Relaxed structures: GeTiO4

In GeTiO4, every Ge atom was replaced by Zr, Sn or Hf. Each began in the structure of GeTiO4, and the atoms and the lattice relaxed within its symmetry.

ZrTiO4 (Cmmm), held on the lattice of GeTiO4, relaxed in PBE (VASP):
{"group": "Cmmm", "cell": {"a": 6.478, "b": 6.505, "c": 2.92}, "sites": [["O", "4g", 0.1896, 0.5, 0], ["O", "4j", 0, 0.2112, 0.5], ["Ti", "2c", 0, 0.5, 0.5], ["Zr", "2a", 0, 0, 0]]}
